Relaxed structures: SnGe5

In SnGe5, one Ge atom in 20 (site 2 of 4) was replaced by B, N or Ga. All runs used one cell of 24 atoms, in which the atoms and the lattice relaxed.

SnGe5 (C2221), relaxed in r2SCAN (our DFT code):
{"group": "C222_1", "cell": {"a": 5.84, "b": 17.436, "c": 5.83}, "sites": [["Ge", "4a", 0.2291, 0, 0.5], ["Ge", "4b", 0, 0.0843, 0.25], ["Ge", "4b", 0, 0.2478, 0.75], ["Ge", "8c", 0.2407, 0.1703, 0.017], ["Sn", "4b", 0, 0.4141, 0.25]]}

SnGe5 (started in C2221), relaxed in PBEsol (our DFT code) (doubtful: it relaxed to a cell whose proportions differ from the given one's by over 8%):
{"group": "P2_1", "cell": {"a": 5.835, "b": 5.826, "c": 9.183, "beta": 108.51}, "sites": [["Ge", "2a", 0.0703, 0.5174, 0.6592], ["Ge", "2a", 0.0842, 0.25, 0.1683], ["Ge", "2a", 0.2294, 0, 0], ["Ge", "2a", 0.2475, 0.75, 0.495], ["Ge", "2a", 0.4112, 0.4825, 0.3408], ["Sn", "2a", 0.4139, 0.2501, 0.8278]]}

SnGe5 (started in C2221), relaxed in LDA (CP2K):
{"group": "P2_1", "cell": {"a": 5.745, "b": 5.736, "c": 9.045, "beta": 108.51}, "sites": [["Ge", "2a", 0.0706, 0.5167, 0.6596], ["Ge", "2a", 0.0841, 0.25, 0.1681], ["Ge", "2a", 0.2303, 0, 0], ["Ge", "2a", 0.2478, 0.75, 0.4956], ["Ge", "2a", 0.411, 0.4833, 0.3404], ["Sn", "2a", 0.4139, 0.25, 0.8279]]}

B substituting for Ge (site 2 of 4) in SnGe5 (C2221), 1 in 20, relaxed in r2SCAN (our DFT code):
24
Lattice="5.7596 -0.0053 5.7461 -5.7548 0.0052 5.7413 2.8864 -8.5988 0.0013" pbc="T T T"
B 2.884 -7.131 1.442
Ge 0.066 -4.329 1.453
Ge 1.653 -5.848 2.631
Ge 4.055 -8.406 2.7
Ge -1.355 -2.991 2.986
Ge 0.025 -1.393 4.231
Sn 5.766 -7.184 4.311
Sn 0.009 -7.071 4.312
Ge 2.869 -4.39 4.255
Ge -2.86 -4.391 4.361
Ge -4.366 -2.931 5.645
Ge 1.383 -2.933 5.592
Ge -1.324 -0.009 5.724
Ge 4.282 -5.669 5.824
Ge 7.469 -8.42 5.927
Ge -1.633 -5.831 5.993
Ge 2.887 -7.154 7.181
Ge -0.057 -4.258 7.165
Sn 2.94 -1.492 7.157
Sn -2.929 -1.419 7.205
Ge 1.479 -5.651 8.523
Ge 1.344 -0.021 8.619
Ge -1.398 -2.873 8.747
Ge -0.012 -1.381 10.129

B substituting for Ge (site 2 of 4) in SnGe5 (C2221), 1 in 20, relaxed in PBEsol (our DFT code) (doubtful: it relaxed to a cell whose proportions differ from the given one's by over 8%):
24
Lattice="5.747 -0.0063 5.7373 -5.7431 0.0064 5.7334 2.8819 -8.5856 0.0009" pbc="T T T"
B 2.879 -7.12 1.44
Ge 0.072 -4.321 1.454
Ge 1.655 -5.847 2.618
Ge 4.043 -8.383 2.688
Ge -1.349 -2.992 2.988
Ge 2.86 -4.392 4.246
Ge 0.028 -1.383 4.219
Sn 5.755 -7.176 4.304
Sn 0.009 -7.05 4.306
Ge -2.851 -4.393 4.358
Ge -4.356 -2.927 5.632
Ge 1.378 -2.929 5.575
Ge -1.325 -0.01 5.716
Ge 4.275 -5.66 5.818
Ge 7.458 -8.4 5.926
Ge -1.634 -5.828 5.995
Sn 2.939 -1.498 7.143
Ge 2.882 -7.146 7.172
Ge -0.063 -4.243 7.151
Sn -2.927 -1.418 7.199
Ge 1.473 -5.639 8.505
Ge 1.347 -0.024 8.605
Ge -1.396 -2.864 8.743
Ge -0.014 -1.37 10.121

B substituting for Ge (site 2 of 4) in SnGe5 (C2221), 1 in 20, relaxed in LDA (CP2K):
24
Lattice="5.6639 -0.0047 5.655 -5.6603 0.0046 5.6513 2.8379 -8.4595 0.001" pbc="T T T"
B 2.836 -7.017 1.419
Ge 0.066 -4.259 1.431
Ge 1.626 -5.757 2.588
Ge 3.99 -8.268 2.655
Ge -1.333 -2.942 2.94
Sn 5.669 -7.067 4.242
Sn 0.008 -6.954 4.244
Ge 2.819 -4.32 4.187
Ge 0.025 -1.366 4.163
Ge -2.812 -4.322 4.293
Ge 1.361 -2.882 5.504
Ge -4.294 -2.882 5.556
Ge -1.31 -0.011 5.635
Ge 4.212 -5.579 5.73
Ge 7.341 -8.282 5.835
Ge -1.608 -5.741 5.9
Ge -0.059 -4.187 7.05
Sn 2.893 -1.47 7.044
Ge 2.838 -7.041 7.068
Sn -2.884 -1.399 7.092
Ge 1.45 -5.561 8.39
Ge 1.33 -0.021 8.484
Ge -1.378 -2.822 8.61
Ge -0.014 -1.355 9.97

N substituting for Ge (site 2 of 4) in SnGe5 (C2221), 1 in 20, relaxed in r2SCAN (our DFT code):
24
Lattice="5.7953 0.0187 5.771 -5.7747 -0.0146 5.7504 2.8678 -8.5143 0.0021" pbc="T T T"
Ge 0.077 -4.311 1.416
N 2.873 -7.038 1.467
Ge 1.67 -5.809 2.637
Ge 4.027 -8.274 2.689
Ge -1.336 -3.031 3.02
Ge 0.001 -1.37 4.215
Sn -0.008 -7.061 4.314
Sn 5.768 -7.072 4.322
Ge 2.912 -4.346 4.26
Ge -4.388 -2.911 5.645
Ge 1.38 -2.906 5.562
Ge -1.305 -0.015 5.751
Ge 4.291 -5.609 5.856
Ge 7.466 -8.298 5.999
Ge -1.66 -5.79 6.033
Ge 2.89 -7.081 7.197
Ge -0.08 -4.184 7.212
Sn 2.965 -1.523 7.201
Sn -2.957 -1.394 7.187
Ge 1.474 -5.597 8.535
Ge 1.361 -0.029 8.635
Ge -1.432 -2.785 8.801
Ge 2.882 -4.375 10.142
Ge 0.007 -1.33 10.178

N substituting for Ge (site 2 of 4) in SnGe5 (C2221), 1 in 20, relaxed in PBEsol (our DFT code) (doubtful: it relaxed to a cell whose proportions differ from the given one's by over 8%):
24
Lattice="5.7934 0.0188 5.7682 -5.7755 -0.0159 5.7504 2.8664 -8.4747 0.0023" pbc="T T T"
Ge 0.081 -4.293 1.412
N 2.87 -7.007 1.465
Ge 1.673 -5.787 2.627
Ge 4.021 -8.23 2.675
Ge -1.328 -3.042 3.033
Ge 0 -1.357 4.201
Sn 5.767 -7.051 4.32
Sn -0.012 -7.008 4.314
Ge 2.911 -4.334 4.253
Ge 1.375 -2.894 5.549
Ge -4.389 -2.901 5.636
Ge -1.309 -0.014 5.743
Ge 4.289 -5.586 5.854
Ge 7.468 -8.248 6.021
Ge -1.67 -5.77 6.049
Ge 2.887 -7.052 7.193
Ge -0.093 -4.146 7.213
Sn 2.972 -1.537 7.202
Sn -2.96 -1.389 7.181
Ge 1.462 -5.572 8.523
Ge 1.369 -0.029 8.63
Ge -1.439 -2.753 8.817
Ge 2.874 -4.377 10.141
Ge 0.007 -1.302 10.188

N substituting for Ge (site 2 of 4) in SnGe5 (C2221), 1 in 20, relaxed in LDA (CP2K):
24
Lattice="5.7033 0.0173 5.6804 -5.6862 -0.0149 5.6632 2.8234 -8.3641 0.0024" pbc="T T T"
N 2.826 -6.921 1.443
Ge 0.075 -4.235 1.392
Ge 3.97 -8.134 2.649
Ge 1.638 -5.707 2.596
Ge -1.314 -2.984 2.978
Ge -0.001 -1.344 4.15
Sn -0.009 -6.928 4.248
Ge 2.865 -4.273 4.191
Sn 5.677 -6.95 4.254
Ge 1.36 -2.854 5.474
Ge -4.319 -2.858 5.559
Ge -1.294 -0.014 5.66
Ge 4.225 -5.514 5.761
Ge 7.346 -8.153 5.908
Ge -1.634 -5.691 5.943
Ge 2.843 -6.958 7.085
Ge -0.084 -4.105 7.103
Sn 2.921 -1.501 7.092
Sn -2.913 -1.37 7.075
Ge 1.445 -5.501 8.404
Ge 1.346 -0.028 8.501
Ge -1.417 -2.728 8.67
Ge 2.833 -4.306 9.988
Ge 0.008 -1.3 10.023

Ga substituting for Ge (site 2 of 4) in SnGe5 (C2221), 1 in 20, relaxed in r2SCAN (our DFT code):
24
Lattice="5.8197 -0.0048 5.8198 -5.818 0.0049 5.8182 2.9167 -8.7629 0.0004" pbc="T T T"
Ga 2.915 -7.29 1.459
Ge 0.001 -4.336 1.471
Ge 1.533 -5.769 2.792
Ge 1.308 -0.009 2.9
Ge -1.411 -2.962 2.998
Sn 5.824 -7.3 4.367
Sn 0.008 -7.22 4.365
Ge 2.901 -4.417 4.369
Ge 0.014 -1.485 4.376
Ge -4.415 -2.981 5.718
Ge 1.408 -2.987 5.743
Ge 1.574 -8.756 5.814
Ge 4.517 -0.003 5.821
Ge -1.526 -5.774 5.928
Ge 4.325 -5.783 5.909
Ge 2.916 -7.284 7.275
Ge 0.008 -4.364 7.261
Sn -2.909 -1.503 7.292
Sn 2.915 -1.48 7.259
Ge 1.508 -5.787 8.641
Ge 4.259 -8.751 8.735
Ge -1.386 -3.007 8.813
Ge 2.925 -4.419 10.182
Ge -0.007 -1.481 10.174

Ga substituting for Ge (site 2 of 4) in SnGe5 (C2221), 1 in 20, relaxed in PBEsol (our DFT code) (doubtful: it relaxed to a cell whose proportions differ from the given one's by over 8%):
24
Lattice="5.813 -0.0052 5.8154 -5.8107 0.0052 5.813 2.9137 -8.7511 0.0006" pbc="T T T"
Ga 2.912 -7.283 1.459
Ge 0.001 -4.325 1.469
Ge 1.533 -5.761 2.784
Ge 1.306 -0.008 2.895
Ge -1.41 -2.957 2.997
Sn 5.817 -7.291 4.364
Sn 0.01 -7.204 4.362
Ge 2.898 -4.416 4.366
Ge 0.014 -1.481 4.373
Ge -4.409 -2.977 5.71
Ge 1.406 -2.985 5.737
Ge 7.427 -8.753 5.818
Ge 1.571 -8.743 5.808
Ge -1.526 -5.768 5.928
Ge 4.322 -5.775 5.906
Ge 2.913 -7.276 7.269
Ge 0.008 -4.356 7.255
Sn -2.904 -1.504 7.286
Sn 2.911 -1.479 7.252
Ge 1.506 -5.779 8.632
Ge 4.256 -8.738 8.729
Ge -1.384 -3.005 8.808
Ge 2.923 -4.417 10.174
Ge -0.006 -1.478 10.165

Ga substituting for Ge (site 2 of 4) in SnGe5 (C2221), 1 in 20, relaxed in LDA (CP2K):
24
Lattice="5.7268 -0.0039 5.7284 -5.7248 0.0039 5.7263 2.8687 -8.6249 0.0005" pbc="T T T"
Ga 2.867 -7.178 1.435
Ge 0 -4.266 1.447
Ge 1.506 -5.68 2.75
Ge -1.391 -2.911 2.949
Ge 1.293 -0.009 2.854
Sn 5.729 -7.183 4.298
Sn 0.007 -7.107 4.296
Ge 2.854 -4.347 4.301
Ge 0.014 -1.46 4.307
Ge -4.343 -2.932 5.629
Ge 1.543 -8.618 5.723
Ge 1.385 -2.938 5.656
Ge 4.438 -0.004 5.729
Ge -1.501 -5.686 5.833
Ge 4.257 -5.694 5.815
Ge 0.007 -4.297 7.147
Sn 2.866 -1.457 7.144
Ge 2.869 -7.171 7.161
Sn -2.86 -1.482 7.176
Ge 1.482 -5.699 8.507
Ge 4.194 -8.613 8.598
Ge -1.365 -2.959 8.672
Ge 2.879 -4.348 10.02
Ge -0.008 -1.457 10.013
